Relaxed structures: Ti4Si3Ge

In Ti4Si3Ge, every Ti atom was replaced by Hf or Ta. Each began in the structure of Ti4Si3Ge, and the atoms and the lattice relaxed within its symmetry.

Hf4Si3Ge (Cmmm), held on the lattice of Ti4Si3Ge, relaxed in LDA (VASP):
{"group": "Cmmm", "cell": {"a": 7.194, "b": 8.403, "c": 3.748}, "sites": [["Ge", "2c", 0, 0.5, 0.5], ["Hf", "4g", 0.2457, 0, 0], ["Hf", "4i", 0, 0.2509, 0], ["Si", "2d", 0, 0, 0.5], ["Si", "4f", 0.25, 0.25, 0.5]]}
